Relaxed structures: Mg2SnGeO6

One point defect at a time was put into Mg2SnGeO6: Mg vacancy (site 1 of 2); Ge vacancy. The perfect cell has 40 atoms. Its lattice was held, and the atoms relaxed.

A neutral Mg vacancy (site 1 of 2) in Mg2SnGeO6 (R3), 40-atom cell, spin-polarized, relaxed in PBEsol (VASP):
{"group": "R3", "cell": {"a": 10.265, "c": 13.64}, "sites": [["Ge", "3a", 0, 0, 0.9989], ["Ge", "9b", 0.1638, 0.3339, 0.3318], ["Mg", "3a", 0, 0, 0.2094], ["Mg", "9b", 0.1657, 0.8299, 0.04], ["Mg", "9b", 0.1683, 0.337, 0.545], ["O", "9b", 0.0206, 0.6691, 0.934], ["O", "9b", 0.0214, 0.1707, 0.9328], ["O", "9b", 0.0218, 0.3367, 0.4276], ["O", "9b", 0.0255, 0.8431, 0.4308], ["O", "9b", 0.1458, 0.1423, 0.0944], ["O", "9b", 0.1483, 0.6932, 0.4293], ["O", "9b", 0.154, 0.4821, 0.9347], ["O", "9b", 0.1734, 0.014, 0.5985], ["Sn", "3a", 0, 0, 0.5156], ["Sn", "9b", 0.1661, 0.3344, 0.8282]]}

A neutral Ge vacancy in Mg2SnGeO6 (R3), 40-atom cell, spin-polarized, relaxed in PBEsol (VASP):
{"group": "R3", "cell": {"a": 10.265, "c": 13.64}, "sites": [["Ge", "9b", 0.1664, 0.3346, 0.3325], ["Mg", "3a", 0, 0, 0.198], ["Mg", "3a", 0, 0, 0.7044], ["Mg", "9b", 0.0031, 0.5041, 0.7059], ["Mg", "9b", 0.0044, 0.5037, 0.2083], ["O", "9b", 0.0042, 0.8457, 0.1092], ["O", "9b", 0.0143, 0.6683, 0.9374], ["O", "9b", 0.0205, 0.1987, 0.9342], ["O", "9b", 0.023, 0.3349, 0.4253], ["O", "9b", 0.0243, 0.8372, 0.428], ["O", "9b", 0.1505, 0.4831, 0.9333], ["O", "9b", 0.1617, 0.0157, 0.6001], ["O", "9b", 0.1686, 0.6904, 0.4312], ["Sn", "3a", 0, 0, 0.4935], ["Sn", "9b", 0.0038, 0.5002, 0.4931]]}
